Crystal record: Pt10SnPb (Pmma)

Pt10SnPb was built from Pt5Sn (Cmmm) by making a 2 + 2 superlattice of Sn and Pb (010) planes.

Method
We optimised the atoms and lattice with plane-wave r2SCAN in our DFT code, keeping the symmetry. We then ran the hybrid HSE06 (our DFT code) on the result. For comparison we relaxed it with the machine-learned potential PET-OMat-S.

Computing times, on virtual CPUs of a shared Intel Xeon server
Method | k-points | One run
r2SCAN (our DFT code) | 8×8×1 | 6.2 min on 2 CPUs
r2SCAN (VASP) | 8×8×1 | not given
HSE06 (our DFT code) | 8×8×1 | 5 min on 12 CPUs
PET-OMat-S | n/a | under 1 s on 1 CPU
One run is the wall time to compute the 24-atom cell from scratch, at fixed geometry with those k-points, plus any analysis of its bands, orbitals and charges, which differs between methods.

HSE06 tends to make a metal's bands too wide and its moments too large, so a GGA is often nearer to measurement. The density of states is a broadened average over interpolated bands, and can be 20% or more from the value at the Fermi level itself. The k-mesh alone can make changes of about 3% in the density of states, so its trend here is hardly resolved.

Properties
Property | Method and value
Formation energy (eV/atom) | r2SCAN gives −0.128, PET-OMat-S gives −0.117
Volume per atom (Å³) | r2SCAN gives 16.24, PET-OMat-S gives 16.62
Bulk modulus (GPa) | PET-OMat-S gives 195
Density of states within 0.4 eV of E_F (states/eV per atom) | r2SCAN gives 0.80, HSE06 gives 0.63

It has no band gap in r2SCAN, and the states at the Fermi level are mainly Pt d. It has none in HSE06 either.

Stability
At 0 K, PET-OMat-S finds no imaginary vibration at the zone centre.

Structure
data_Pt10SnPb
_symmetry_space_group_name_H-M 'Pmma'
_symmetry_Int_Tables_number 51
_cell_length_a 4.076
_cell_length_b 3.982
_cell_length_c 24.015
_cell_angle_alpha 90
_cell_angle_beta 90
_cell_angle_gamma 90
loop_
_atom_site_label
_atom_site_fract_x
_atom_site_fract_y
_atom_site_fract_z
Pb1 0.25 0.5 0.6269
Sn1 0.25 0.5 0.1231
Pt1 0.25 0 0.3731
Pt2 0.75 0 0.123
Pt3 0.25 0 0.5399
Pt4 0.25 0 0.0402
Pt5 0.25 0 0.2057
Pt6 0.25 0 0.7142
Pt7 0.25 0.5 0.4581
Pt8 0.75 0.5 0.0422
Pt9 0.25 0.5 0.2879
Pt10 0.75 0.5 0.2038